Monoclinic Au2Ga2S3Se from first principles

Au2Ga2S3Se was modelled from Ag2Ga2S3Se (C2) by replacing Ag by Au.

Method
The geometry is from HSE06 (our DFT code, 420 eV cutoff) under symmetry constraints. Values from r2SCAN (our DFT code) and the machine-learned potential PET-OMAD-S follow a separate relaxation.

Computing times, on virtual CPUs of a shared AMD EPYC server
Method | k-points | One run
HSE06 (our DFT code) | 4×4×4 | 93 s on 2 CPUs
r2SCAN (our DFT code) | 5×5×5 | 91 s on 1 CPU
r2SCAN+rVV10 (VASP) | 5×5×5 | not given
HISS (our DFT code) | 3×3×3 | 85 s on 1 CPU
PET-OMAD-S | n/a | under 1 s on 1 CPU
One run is the wall time to compute the 8-atom cell from scratch, at fixed geometry with those k-points, plus any analysis of its bands, orbitals and charges, which differs between methods. Semilocal runs correct the energies, forces and stresses of HSE06 (our DFT code) and HISS (our DFT code) for a coarse k-mesh, and a single run's time leaves them out.

The formation energy's elemental references include the S8 molecule. A review of the runs doubts the band gap from r2SCAN (our DFT code), as this method may have relaxed the cell to another structure than the given one.

Structure
The crystal is monoclinic (C2). Its primitive cell in JSON:
{"lattice_angstrom": [[6.0462, -2.8792, 0.0042], [6.0462, 2.8792, 0.0042], [-2.7499, 0.0, 5.0823]], "species": ["S", "S", "S", "Ga", "Ga", "Se", "Au", "Au"], "fractional": [[0.6968, 0.3032, 0.5], [0.0207, 0.4474, 0.2681], [0.5526, 0.9793, 0.7319], [0.6323, 0.6289, 0.3684], [0.3711, 0.3677, 0.6316], [0.2572, 0.7428, 0.0], [0.1439, 0.0959, 0.7551], [0.9041, 0.8561, 0.2449]]}

Stability
At 0 K, HSE06 finds a vibration that is very soft or unstable, though r2SCAN finds no imaginary vibration at the zone centre.

Properties
Method | Band gap (eV) | Formation energy (eV/atom) | Volume per atom (Å³) | Harmonic-mean electron mass (m_e)
HSE06 | 1.80 | −0.456 | 22.13 | n/a
r2SCAN | 1.81 | −0.467 | 22.30 | 0.407
PET-OMAD-S | n/a | −0.358 | 21.32 | n/a

In HSE06 the gap is direct. Local-orbital PBEsol in the program CP2K disagrees on the harmonic-mean electron mass, giving 0.157 m_e. LDA in the program VASP disagrees on the band gap, giving 0.71 eV.